Relaxed structures: RuNi

In RuNi, every Ru atom was replaced by Cu, Pd or Pt. Each began in the structure of RuNi, and the atoms and the lattice relaxed within its symmetry.

RuNi (P4/nmm), relaxed in PBE (VASP):
{"group": "P4/nmm", "origin": 2, "cell": {"a": 2.636, "c": 7.161}, "sites": [["Ni", "2c", 0.25, 0.25, 0.1176], ["Ru", "2c", 0.25, 0.25, 0.6312]]}

CuNi (P4/nmm), spin-polarized, relaxed in PBE (VASP):
{"group": "P4/nmm", "origin": 2, "cell": {"a": 2.522, "c": 7.166}, "sites": [["Cu", "2c", 0.25, 0.25, 0.6297], ["Ni", "2c", 0.25, 0.25, 0.1181]]}

PdNi (P4/nmm), spin-polarized, relaxed in PBE (VASP):
{"group": "P4/nmm", "origin": 2, "cell": {"a": 2.707, "c": 7.211}, "sites": [["Ni", "2c", 0.25, 0.25, 0.1046], ["Pd", "2c", 0.25, 0.25, 0.645]]}

PtNi (P4/nmm), spin-polarized, relaxed in PBE (VASP):
{"group": "P4/nmm", "origin": 2, "cell": {"a": 2.726, "c": 7.2}, "sites": [["Ni", "2c", 0.25, 0.25, 0.106], ["Pt", "2c", 0.25, 0.25, 0.6458]]}

PtNi (P4/nmm), held on the lattice of RuNi, spin-polarized, relaxed in PBE (VASP):
{"group": "P4/nmm", "origin": 2, "cell": {"a": 2.636, "c": 7.161}, "sites": [["Ni", "2c", 0.25, 0.25, 0.1052], ["Pt", "2c", 0.25, 0.25, 0.6458]]}
